Relaxed structures: Hf3ZrC2N2

In Hf3ZrC2N2, every Zr atom was replaced by Ti, Nb or Ta. Each began in the structure of Hf3ZrC2N2, and the atoms and the lattice relaxed within its symmetry.

Hf3ZrC2N2 (Cmmm), relaxed in r2SCAN (our DFT code):
{"group": "Cmmm", "cell": {"a": 6.509, "b": 9.196, "c": 3.25}, "sites": [["C", "4i", 0, 0.2485, 0], ["Hf", "2a", 0, 0, 0], ["Hf", "4f", 0.25, 0.25, 0.5], ["N", "4h", 0.2451, 0, 0.5], ["Zr", "2b", 0, 0.5, 0]]}

Hf3ZrC2N2 (Cmmm), relaxed in PBEsol (our DFT code):
{"group": "Cmmm", "cell": {"a": 6.465, "b": 9.138, "c": 3.229}, "sites": [["C", "4i", 0, 0.2487, 0], ["Hf", "2a", 0, 0, 0], ["Hf", "4f", 0.25, 0.25, 0.5], ["N", "4h", 0.2459, 0, 0.5], ["Zr", "2b", 0, 0.5, 0]]}

Hf3ZrC2N2 (Cmmm), relaxed in LDA (VASP):
{"group": "Cmmm", "cell": {"a": 6.425, "b": 9.073, "c": 3.208}, "sites": [["C", "4i", 0, 0.2485, 0], ["Hf", "2a", 0, 0, 0], ["Hf", "4f", 0.25, 0.25, 0.5], ["N", "4h", 0.245, 0, 0.5], ["Zr", "2b", 0, 0.5, 0]]}

Hf3TiC2N2 (Cmmm), relaxed in PBEsol (our DFT code):
{"group": "Cmmm", "cell": {"a": 6.369, "b": 8.927, "c": 3.19}, "sites": [["C", "4i", 0, 0.2545, 0], ["Hf", "2a", 0, 0, 0], ["Hf", "4f", 0.25, 0.25, 0.5], ["N", "4h", 0.2466, 0.5, 0.5], ["Ti", "2b", 0, 0.5, 0]]}

Hf3TiC2N2 (Cmmm), relaxed in LDA (VASP):
{"group": "Cmmm", "cell": {"a": 6.327, "b": 8.861, "c": 3.169}, "sites": [["C", "4i", 0, 0.2546, 0], ["Hf", "2a", 0, 0, 0], ["Hf", "4f", 0.25, 0.25, 0.5], ["N", "4h", 0.2474, 0.5, 0.5], ["Ti", "2b", 0, 0.5, 0]]}

Hf3NbC2N2 (Cmmm), relaxed in PBEsol (our DFT code):
{"group": "Cmmm", "cell": {"a": 6.405, "b": 9.009, "c": 3.202}, "sites": [["C", "4i", 0, 0.2521, 0], ["Hf", "2a", 0, 0, 0], ["Hf", "4f", 0.25, 0.25, 0.5], ["N", "4h", 0.2484, 0, 0.5], ["Nb", "2b", 0, 0.5, 0]]}

Hf3NbC2N2 (Cmmm), relaxed in LDA (VASP):
{"group": "Cmmm", "cell": {"a": 6.374, "b": 8.956, "c": 3.185}, "sites": [["C", "4i", 0, 0.2513, 0], ["Hf", "2a", 0, 0, 0], ["Hf", "4f", 0.25, 0.25, 0.5], ["N", "4h", 0.2457, 0, 0.5], ["Nb", "2b", 0, 0.5, 0]]}

Hf3TaC2N2 (Cmmm), relaxed in LDA (VASP):
{"group": "Cmmm", "cell": {"a": 6.353, "b": 8.941, "c": 3.178}, "sites": [["C", "4i", 0, 0.2531, 0], ["Hf", "2a", 0, 0, 0], ["Hf", "4f", 0.25, 0.25, 0.5], ["N", "4h", 0.248, 0.5, 0.5], ["Ta", "2b", 0, 0.5, 0]]}

Hf3TaC2N2 (Cmmm), held on the lattice of Hf3ZrC2N2, relaxed in r2SCAN (our DFT code):
{"group": "Cmmm", "cell": {"a": 6.509, "b": 9.197, "c": 3.25}, "sites": [["C", "4i", 0, 0.2533, 0], ["Hf", "2a", 0, 0, 0], ["Hf", "4f", 0.25, 0.25, 0.5], ["N", "4h", 0.2482, 0.5, 0.5], ["Ta", "2b", 0, 0.5, 0]]}

Hf3TaC2N2 (Cmmm), held on the lattice of Hf3ZrC2N2, relaxed in PBEsol (our DFT code):
{"group": "Cmmm", "cell": {"a": 6.465, "b": 9.138, "c": 3.229}, "sites": [["C", "4i", 0, 0.2535, 0], ["Hf", "2a", 0, 0, 0], ["Hf", "4f", 0.25, 0.25, 0.5], ["N", "4h", 0.2468, 0.5, 0.5], ["Ta", "2b", 0, 0.5, 0]]}

Hf3TaC2N2 (Cmmm), held on the lattice of Hf3ZrC2N2, relaxed in LDA (VASP):
{"group": "Cmmm", "cell": {"a": 6.425, "b": 9.073, "c": 3.208}, "sites": [["C", "4i", 0, 0.2532, 0], ["Hf", "2a", 0, 0, 0], ["Hf", "4f", 0.25, 0.25, 0.5], ["N", "4h", 0.2481, 0.5, 0.5], ["Ta", "2b", 0, 0.5, 0]]}
